Relaxed structures: AgAl

In AgAl, every Al atom was replaced by Co, In or Sn. Each began in the structure of AgAl, and the atoms and the lattice relaxed within its symmetry.

AgIn (R-3m), unstable to distortion according to a learned potential, relaxed in PBEsol (VASP):
{"group": "R-3m", "cell": {"a": 3.194, "c": 13.638}, "sites": [["Ag", "3a", 0, 0, 0], ["In", "3b", 0, 0, 0.5]]}

AgSn (R-3m), held on the lattice of AgAl, relaxed in PBEsol (VASP):
{"group": "R-3m", "cell": {"a": 2.913, "c": 13.194}, "sites": [["Ag", "3a", 0, 0, 0], ["Sn", "3b", 0, 0, 0.5]]}
